Relaxed structures: Cu2ZnGeTe4

In Cu2ZnGeTe4, one Ge atom in 4 was replaced by Mn or Pt. All runs used one cell of 32 atoms, in which the atoms and the lattice relaxed.

Mn substituting for Ge in Cu2ZnGeTe4 (I-42m), 1 in 4, spin-polarized, relaxed in r2SCAN:
{"group": "I-4m2", "cell": {"a": 8.52, "c": 23.957}, "sites": [["Cu", "16j", 0.2461, 0.2499, 0.8752], ["Ge", "2a", 0, 0, 0], ["Ge", "2c", 0, 0.5, 0.25], ["Ge", "2d", 0, 0.5, 0.75], ["Mn", "2b", 0, 0, 0.5], ["Te", "8i", 0, 0.2476, 0.8145], ["Te", "8i", 0, 0.2497, 0.0655], ["Te", "8i", 0, 0.25, 0.5665], ["Te", "8i", 0, 0.2536, 0.318], ["Zn", "4e", 0, 0, 0.2531], ["Zn", "4f", 0, 0.5, 0.5039]]}

Mn substituting for Ge in Cu2ZnGeTe4 (I-42m), 1 in 4, spin-polarized, relaxed in PBEsol:
{"group": "I-4m2", "cell": {"a": 8.465, "c": 23.587}, "sites": [["Cu", "16j", 0.2475, 0.2513, 0.8756], ["Ge", "2a", 0, 0, 0], ["Ge", "2c", 0, 0.5, 0.25], ["Ge", "2d", 0, 0.5, 0.75], ["Mn", "2b", 0, 0, 0.5], ["Te", "8i", 0, 0.2461, 0.5651], ["Te", "8i", 0, 0.2481, 0.8162], ["Te", "8i", 0, 0.2509, 0.3183], ["Te", "8i", 0, 0.2512, 0.0664], ["Zn", "4e", 0, 0, 0.2517], ["Zn", "4f", 0, 0.5, 0.5031]]}

Mn substituting for Ge in Cu2ZnGeTe4 (I-42m), 1 in 4, spin-polarized, relaxed in r2SCAN+rVV10:
{"group": "I-4m2", "cell": {"a": 8.472, "c": 23.841}, "sites": [["Cu", "16j", 0.2459, 0.2498, 0.8752], ["Ge", "2a", 0, 0, 0], ["Ge", "2c", 0, 0.5, 0.25], ["Ge", "2d", 0, 0.5, 0.75], ["Mn", "2b", 0, 0, 0.5], ["Te", "8i", 0, 0.247, 0.8145], ["Te", "8i", 0, 0.25, 0.5666], ["Te", "8i", 0, 0.2502, 0.0655], ["Te", "8i", 0, 0.2534, 0.3182], ["Zn", "4e", 0, 0, 0.2533], ["Zn", "4f", 0, 0.5, 0.5037]]}

Mn substituting for Ge in Cu2ZnGeTe4 (I-42m), 1 in 4, spin-polarized, relaxed in HSE06:
{"group": "I-4m2", "cell": {"a": 8.508, "c": 24.368}, "sites": [["Cu", "16j", 0.2443, 0.2485, 0.8747], ["Ge", "2a", 0, 0, 0], ["Ge", "2c", 0, 0.5, 0.25], ["Ge", "2d", 0, 0.5, 0.75], ["Mn", "2b", 0, 0, 0.5], ["Te", "8i", 0, 0.248, 0.0642], ["Te", "8i", 0, 0.2484, 0.8126], ["Te", "8i", 0, 0.2502, 0.5676], ["Te", "8i", 0, 0.2575, 0.3173], ["Zn", "4e", 0, 0, 0.2546], ["Zn", "4f", 0, 0.5, 0.5051]]}

Mn substituting for Ge in Cu2ZnGeTe4 (I-42m), 1 in 4, spin-polarized, relaxed in HISS:
{"group": "I-4m2", "cell": {"a": 8.459, "c": 24.342}, "sites": [["Cu", "16j", 0.2439, 0.2478, 0.8745], ["Ge", "2a", 0, 0, 0], ["Ge", "2c", 0, 0.5, 0.25], ["Ge", "2d", 0, 0.5, 0.75], ["Mn", "2b", 0, 0, 0.5], ["Te", "8i", 0, 0.2476, 0.0636], ["Te", "8i", 0, 0.2484, 0.8118], ["Te", "8i", 0, 0.2516, 0.568], ["Te", "8i", 0, 0.2583, 0.3167], ["Zn", "4e", 0, 0, 0.2549], ["Zn", "4f", 0, 0.5, 0.5051]]}

Pt substituting for Ge in Cu2ZnGeTe4 (I-42m), 1 in 4, relaxed in r2SCAN:
{"group": "I-4m2", "cell": {"a": 8.551, "c": 23.604}, "sites": [["Cu", "16j", 0.2462, 0.2518, 0.6237], ["Ge", "2a", 0, 0, 0], ["Ge", "2c", 0, 0.5, 0.25], ["Ge", "2d", 0, 0.5, 0.75], ["Pt", "2b", 0, 0, 0.5], ["Te", "8i", 0, 0.2467, 0.5633], ["Te", "8i", 0, 0.2493, 0.0662], ["Te", "8i", 0, 0.2503, 0.3176], ["Te", "8i", 0, 0.2515, 0.8166], ["Zn", "4e", 0, 0, 0.2505], ["Zn", "4f", 0, 0.5, 0.5021]]}

Pt substituting for Ge in Cu2ZnGeTe4 (I-42m), 1 in 4, relaxed in PBEsol:
{"group": "I-4m2", "cell": {"a": 8.497, "c": 23.343}, "sites": [["Cu", "16j", 0.2467, 0.2515, 0.6238], ["Ge", "2a", 0, 0, 0], ["Ge", "2c", 0, 0.5, 0.25], ["Ge", "2d", 0, 0.5, 0.75], ["Pt", "2b", 0, 0, 0.5], ["Te", "8i", 0, 0.2463, 0.5638], ["Te", "8i", 0, 0.2483, 0.3182], ["Te", "8i", 0, 0.2498, 0.8174], ["Te", "8i", 0, 0.2512, 0.0668], ["Zn", "4e", 0, 0, 0.2503], ["Zn", "4f", 0, 0.5, 0.5023]]}

Pt substituting for Ge in Cu2ZnGeTe4 (I-42m), 1 in 4, relaxed in r2SCAN+rVV10:
{"group": "I-4m2", "cell": {"a": 8.508, "c": 23.453}, "sites": [["Cu", "16j", 0.2463, 0.2518, 0.6238], ["Ge", "2a", 0, 0, 0], ["Ge", "2c", 0, 0.5, 0.25], ["Ge", "2d", 0, 0.5, 0.75], ["Pt", "2b", 0, 0, 0.5], ["Te", "8i", 0, 0.2471, 0.5634], ["Te", "8i", 0, 0.2497, 0.0663], ["Te", "8i", 0, 0.25, 0.3177], ["Te", "8i", 0, 0.251, 0.8167], ["Zn", "4e", 0, 0, 0.2505], ["Zn", "4f", 0, 0.5, 0.502]]}

Pt substituting for Ge in Cu2ZnGeTe4 (I-42m), 1 in 4, relaxed in HSE06:
{"group": "I-4m2", "cell": {"a": 8.581, "c": 23.698}, "sites": [["Cu", "16j", 0.2448, 0.252, 0.6235], ["Ge", "2a", 0, 0, 0], ["Ge", "2c", 0, 0.5, 0.25], ["Ge", "2d", 0, 0.5, 0.75], ["Pt", "2b", 0, 0, 0.5], ["Te", "8i", 0, 0.2448, 0.0662], ["Te", "8i", 0, 0.2479, 0.5616], ["Te", "8i", 0, 0.2532, 0.3167], ["Te", "8i", 0, 0.2547, 0.8159], ["Zn", "4e", 0, 0, 0.2503], ["Zn", "4f", 0, 0.5, 0.0009]]}
